Relaxed structures: Cd3HgS3Se

In Cd3HgS3Se, every Hg atom was replaced by Mn or Pb. Each began in the structure of Cd3HgS3Se, and the atoms and the lattice relaxed within its symmetry.

Cd3HgS3Se (P4/mmm), unstable to distortion according to a learned potential, relaxed in LDA (GPAW):
{"group": "P4/mmm", "cell": {"a": 5.424, "c": 5.391}, "sites": [["Cd", "1b", 0, 0, 0.5], ["Cd", "2f", 0, 0.5, 0], ["Hg", "1d", 0.5, 0.5, 0.5], ["S", "1a", 0, 0, 0], ["S", "2e", 0, 0.5, 0.5], ["Se", "1c", 0.5, 0.5, 0]]}

Cd3HgS3Se (P4/mmm), unstable to distortion according to a learned potential, relaxed in LAK (VASP):
{"group": "P4/mmm", "cell": {"a": 5.673, "c": 5.602}, "sites": [["Cd", "1b", 0, 0, 0.5], ["Cd", "2f", 0, 0.5, 0], ["Hg", "1d", 0.5, 0.5, 0.5], ["S", "1a", 0, 0, 0], ["S", "2e", 0, 0.5, 0.5], ["Se", "1c", 0.5, 0.5, 0]]}

Cd3HgS3Se (P4/mmm), unstable to distortion according to a learned potential, relaxed in TM (VASP):
{"group": "P4/mmm", "cell": {"a": 5.523, "c": 5.477}, "sites": [["Cd", "1b", 0, 0, 0.5], ["Cd", "2f", 0, 0.5, 0], ["Hg", "1d", 0.5, 0.5, 0.5], ["S", "1a", 0, 0, 0], ["S", "2e", 0, 0.5, 0.5], ["Se", "1c", 0.5, 0.5, 0]]}

Cd3HgS3Se (P4/mmm), unstable to distortion according to a learned potential, relaxed in vdW-DF2 (SIESTA):
{"group": "P4/mmm", "cell": {"a": 5.748, "c": 5.729}, "sites": [["Cd", "1b", 0, 0, 0.5], ["Cd", "2f", 0, 0.5, 0], ["Hg", "1d", 0.5, 0.5, 0.5], ["S", "1a", 0, 0, 0], ["S", "2e", 0, 0.5, 0.5], ["Se", "1c", 0.5, 0.5, 0]]}

Cd3MnS3Se (P4/mmm), spin-polarized, not the ground state, unstable to distortion according to a learned potential, relaxed in PBEsol (VASP):
{"group": "P4/mmm", "cell": {"a": 5.419, "c": 5.386}, "sites": [["Cd", "1b", 0, 0, 0.5], ["Cd", "2f", 0, 0.5, 0], ["Mn", "1d", 0.5, 0.5, 0.5], ["S", "1a", 0, 0, 0], ["S", "2e", 0, 0.5, 0.5], ["Se", "1c", 0.5, 0.5, 0]]}

Cd3MnS3Se (P4/mmm), spin-polarized, not the ground state, unstable to distortion according to a learned potential, relaxed in TM (VASP):
{"group": "P4/mmm", "cell": {"a": 5.438, "c": 5.419}, "sites": [["Cd", "1b", 0, 0, 0.5], ["Cd", "2f", 0, 0.5, 0], ["Mn", "1d", 0.5, 0.5, 0.5], ["S", "1a", 0, 0, 0], ["S", "2e", 0, 0.5, 0.5], ["Se", "1c", 0.5, 0.5, 0]]}

Cd3MnS3Se (P4/mmm), spin-polarized, not the ground state, unstable to distortion according to a learned potential, relaxed in vdW-DF2 (SIESTA):
{"group": "P4/mmm", "cell": {"a": 5.665, "c": 5.64}, "sites": [["Cd", "1b", 0, 0, 0.5], ["Cd", "2f", 0, 0.5, 0], ["Mn", "1d", 0.5, 0.5, 0.5], ["S", "1a", 0, 0, 0], ["S", "2e", 0, 0.5, 0.5], ["Se", "1c", 0.5, 0.5, 0]]}

Cd3PbS3Se (P4/mmm), unstable to distortion according to a learned potential, relaxed in PBEsol (VASP):
{"group": "P4/mmm", "cell": {"a": 5.574, "c": 5.642}, "sites": [["Cd", "1b", 0, 0, 0.5], ["Cd", "2f", 0, 0.5, 0], ["Pb", "1d", 0.5, 0.5, 0.5], ["S", "1a", 0, 0, 0], ["S", "2e", 0, 0.5, 0.5], ["Se", "1c", 0.5, 0.5, 0]]}

Cd3PbS3Se (P4/mmm), unstable to distortion according to a learned potential, relaxed in LDA (GPAW):
{"group": "P4/mmm", "cell": {"a": 5.499, "c": 5.565}, "sites": [["Cd", "1b", 0, 0, 0.5], ["Cd", "2f", 0, 0.5, 0], ["Pb", "1d", 0.5, 0.5, 0.5], ["S", "1a", 0, 0, 0], ["S", "2e", 0, 0.5, 0.5], ["Se", "1c", 0.5, 0.5, 0]]}

Cd3PbS3Se (P4/mmm), unstable to distortion according to a learned potential, relaxed in LAK (VASP):
{"group": "P4/mmm", "cell": {"a": 5.733, "c": 5.83}, "sites": [["Cd", "1b", 0, 0, 0.5], ["Cd", "2f", 0, 0.5, 0], ["Pb", "1d", 0.5, 0.5, 0.5], ["S", "1a", 0, 0, 0], ["S", "2e", 0, 0.5, 0.5], ["Se", "1c", 0.5, 0.5, 0]]}

Cd3PbS3Se (P4/mmm), unstable to distortion according to a learned potential, relaxed in TM (VASP):
{"group": "P4/mmm", "cell": {"a": 5.599, "c": 5.669}, "sites": [["Cd", "1b", 0, 0, 0.5], ["Cd", "2f", 0, 0.5, 0], ["Pb", "1d", 0.5, 0.5, 0.5], ["S", "1a", 0, 0, 0], ["S", "2e", 0, 0.5, 0.5], ["Se", "1c", 0.5, 0.5, 0]]}

Cd3PbS3Se (P4/mmm), unstable to distortion according to a learned potential, relaxed in vdW-DF2 (SIESTA):
{"group": "P4/mmm", "cell": {"a": 5.849, "c": 5.928}, "sites": [["Cd", "1b", 0, 0, 0.5], ["Cd", "2f", 0, 0.5, 0], ["Pb", "1d", 0.5, 0.5, 0.5], ["S", "1a", 0, 0, 0], ["S", "2e", 0, 0.5, 0.5], ["Se", "1c", 0.5, 0.5, 0]]}

Cd3PbS3Se (P4/mmm), held on the lattice of Cd3HgS3Se, relaxed in r2SCAN (VASP):
{"group": "P4/mmm", "cell": {"a": 5.56, "c": 5.508}, "sites": [["Cd", "1b", 0, 0, 0.5], ["Cd", "2f", 0, 0.5, 0], ["Pb", "1d", 0.5, 0.5, 0.5], ["S", "1a", 0, 0, 0], ["S", "2e", 0, 0.5, 0.5], ["Se", "1c", 0.5, 0.5, 0]]}

Cd3PbS3Se (P4/mmm), held on the lattice of Cd3HgS3Se, relaxed in PBEsol (VASP):
{"group": "P4/mmm", "cell": {"a": 5.5, "c": 5.454}, "sites": [["Cd", "1b", 0, 0, 0.5], ["Cd", "2f", 0, 0.5, 0], ["Pb", "1d", 0.5, 0.5, 0.5], ["S", "1a", 0, 0, 0], ["S", "2e", 0, 0.5, 0.5], ["Se", "1c", 0.5, 0.5, 0]]}

Cd3PbS3Se (P4/mmm), held on the lattice of Cd3HgS3Se, relaxed in TM (VASP):
{"group": "P4/mmm", "cell": {"a": 5.523, "c": 5.477}, "sites": [["Cd", "1b", 0, 0, 0.5], ["Cd", "2f", 0, 0.5, 0], ["Pb", "1d", 0.5, 0.5, 0.5], ["S", "1a", 0, 0, 0], ["S", "2e", 0, 0.5, 0.5], ["Se", "1c", 0.5, 0.5, 0]]}

Cd3PbS3Se (P4/mmm), held on the lattice of Cd3HgS3Se, relaxed in vdW-DF2 (SIESTA):
{"group": "P4/mmm", "cell": {"a": 5.748, "c": 5.729}, "sites": [["Cd", "1b", 0, 0, 0.5], ["Cd", "2f", 0, 0.5, 0], ["Pb", "1d", 0.5, 0.5, 0.5], ["S", "1a", 0, 0, 0], ["S", "2e", 0, 0.5, 0.5], ["Se", "1c", 0.5, 0.5, 0]]}
